Tetragonal Cs4SnPb3Br12 from first principles

Cs4SnPb3Br12 was modelled from CsPbBr3 (P4/mbm) by replacing 25% of the Pb by Sn in an ordered pattern.

How was it computed?
VASP relaxed the cell in HSE06, with PBE PAW potentials (Br, Sn_d, Cs_sv, Pb_d), a 450 eV cutoff, Gaussian smearing of 0.02 eV, 25% exact exchange screened at 0.2 1/Å, and energies, forces and stresses corrected to twice the k-points along each axis by r2SCAN's change. A copy was also relaxed with r2SCAN (VASP) and the machine-learned potential MACE-MPA-0.

Computing times, on virtual CPUs of a shared Intel Xeon server
Method | k-points | One run
HSE06 (VASP) | 2×2×2 | 9.9 min on 16 CPUs
r2SCAN (VASP) | 3×3×3 | 5.9 min on 8 CPUs
TPSS (VASP) | 3×3×3 | 11 min on 2 CPUs
mBEEF (VASP) | 3×3×3 | 6.6 min on 4 CPUs
DD-r2SCANH (VASP) | 2×2×2 | 7.2 min on 16 CPUs
MACE-MPA-0 | n/a | under 1 s on 1 CPU
One run is the wall time to compute the 20-atom cell from scratch, at fixed geometry with those k-points, plus any analysis of its bands, orbitals and charges, which differs between methods. One run of DD-r2SCANH (VASP) leaves out the run for its permittivity. Semilocal runs correct the energies, forces and stresses of HSE06 (VASP) for a coarse k-mesh, and a single run's time leaves them out.

Spin-orbit coupling is left out of the properties listed below, though the crystal holds Pb. The formation energy's elemental references include the Br2 molecule. The HSE06 k-mesh is coarse, which can put its gap about 0.05 eV off.

What does the calculation predict?
Method | Band gap (eV) | Formation energy (eV/atom) | Volume per atom (Å³) | Bulk modulus (GPa)
HSE06 | 2.13 | −1.435 | 40.90 | n/a
r2SCAN | 1.79 | −1.573 | 40.37 | n/a
MACE-MPA-0 | n/a | −1.449 | 41.88 | 17

In HSE06 the gap is direct in this ordered cell; the valence edge is mainly Br p; the conduction edge is mainly Pb p and Sn p. The hybrid DD-r2SCANH in the program VASP disagrees on the band gap, giving 2.76 eV.

What is known of its stability?
At 0 K, MACE-MPA-0 finds a vibration that is very soft or unstable.

Where are the atoms?
Tetragonal, I4/m (No. 87), with a = 11.669 Å, c = 12.013 Å
Br 4e (0, 0, 0.2476), 4d (0, 1/2, 1/4), 8h (0.4408, 0.2501, 0), 8h (0.0548, 0.2475, 0)
Cs 8f (1/4, 1/4, 1/4)
Sn 2a (0, 0, 0)
Pb 2b (0, 0, 1/2), 4c (0, 1/2, 0)